Orthorhombic Ti2NbCoSi4 from first principles

This crystal was built from Ti2NbVSi4 (Pmm2; itself made from TiSi by substitution) by replacing V by Co.

We optimised the atoms and lattice with plane-wave r2SCAN in VASP, keeping the symmetry. We then ran RPA@r2SCAN (VASP) on the result. For comparison we relaxed it with PBEsol (VASP).

Computing times, on virtual CPUs of a shared AMD EPYC server
Method | k-points | One run
r2SCAN (VASP) | 12×6×9 | not given
r2SCAN (GPAW) | 12×6×9 | 8.4 min on 8 CPUs
PBEsol (VASP) | 12×6×9 | not given
RPA@r2SCAN (VASP) | n/a | not given
One run is the wall time to compute the 8-atom cell from scratch, at fixed geometry with those k-points, plus any analysis of its bands, orbitals and charges, which differs between methods. The RPA's time for a cell covers about twenty starts of its program, on the primitive cell and several k-meshes, which count as one run.

A machine-learned potential finds that this structure, once disturbed, distorts and gains at least 143 meV per atom. The properties listed below are for a state with no moment on Co. The RPA's numerical error is about 5 meV per atom in a crystal with a clear gap and 15 in one without, or at times three times that, so it doesn't resolve smaller differences. Its formation energies count from magnetic elements whose own energies can be 0.1 to 0.2 eV per atom off. The density of states is a broadened average over interpolated bands, and can be 20% or more from the value at the Fermi level itself.

The crystal is orthorhombic (Pmmm). Its primitive cell in extended XYZ format, in Å:
8
Lattice="0 3.573 0 7.2041 0 0 0 0 -4.3067" pbc="T T T"
Si 5.497 0 -2.372
Si 1.707 0 -2.372
Si 1.638 1.787 -0.219
Si 5.566 1.787 -0.219
Ti 3.602 0 -0.219
Ti 0 1.787 -2.372
Co 0 0 -0.219
Nb 3.602 1.787 -2.372

Method | Formation energy (eV/atom) | Volume per atom (Å³) | Density of states at E_F (states/eV per atom)
r2SCAN | −0.334 | 13.86 | 0.77
PBEsol | −0.470 | 13.58 | 0.81
RPA@r2SCAN | −0.290 | n/a | n/a

It has no band gap in r2SCAN, and the states at the Fermi level are mainly Ti d and Co d. VdW-DF2 in the program VASP disagrees on the formation energy, giving −0.091 eV/atom.

At 0 K, the machine-learned potential MACE-MPA-0 finds it unstable, with imaginary vibration at the zone centre (down to 182i cm⁻¹).